Relaxed structures: Ga4Al3BN4As4

In Ga4Al3BN4As4, one As atom in 8 (next to 3 Al and 1 Ga) was replaced by Se or Sb. All runs used one cell of 32 atoms, in which the atoms and the lattice relaxed.

Se substituting for As (next to 3 Al and 1 Ga) in Ga4Al3BN4As4 (P3m1), 1 in 8, relaxed in PBEsol (VASP):
{"group": "P3m1", "cell": {"a": 7.065, "c": 11.577}, "sites": [["Al", "3d", 0.3394, 0.1697, 0.7235], ["Al", "3d", 0.344, 0.172, 0.2225], ["As", "1a", 0, 0, 0.8123], ["As", "3d", 0.0324, 0.5162, 0.809], ["As", "3d", 0.0343, 0.5172, 0.3096], ["B", "1b", "1/3", "2/3", 0.2225], ["B", "1b", "1/3", "2/3", 0.7247], ["Ga", "1a", 0, 0, 0.018], ["Ga", "1a", 0, 0, 0.5332], ["Ga", "3d", 0.0073, 0.5037, 0.0212], ["Ga", "3d", 0.0075, 0.5037, 0.5234], ["N", "1b", "1/3", "2/3", 0.0881], ["N", "1b", "1/3", "2/3", 0.5894], ["N", "3d", 0.3328, 0.1664, 0.062], ["N", "3d", 0.334, 0.167, 0.5607], ["Se", "1a", 0, 0, 0.3161]]}

Sb substituting for As (next to 3 Al and 1 Ga) in Ga4Al3BN4As4 (P3m1), 1 in 8, relaxed in PBEsol (VASP):
{"group": "P3m1", "cell": {"a": 7.058, "c": 11.741}, "sites": [["Al", "3d", 0.3396, 0.1698, 0.7261], ["Al", "3d", 0.3569, 0.1784, 0.2148], ["As", "1a", 0, 0, 0.8151], ["As", "3d", 0.0343, 0.5172, 0.8091], ["As", "3d", 0.035, 0.5175, 0.3108], ["B", "1b", "1/3", "2/3", 0.2208], ["B", "1b", "1/3", "2/3", 0.7237], ["Ga", "1a", 0, 0, 0.0202], ["Ga", "1a", 0, 0, 0.5375], ["Ga", "3d", 0.0042, 0.5021, 0.5259], ["Ga", "3d", 0.0069, 0.5034, 0.0176], ["N", "1b", "1/3", "2/3", 0.0883], ["N", "1b", "1/3", "2/3", 0.59], ["N", "3d", 0.3387, 0.1693, 0.057], ["N", "3d", 0.3399, 0.1699, 0.5661], ["Sb", "1a", 0, 0, 0.3221]]}
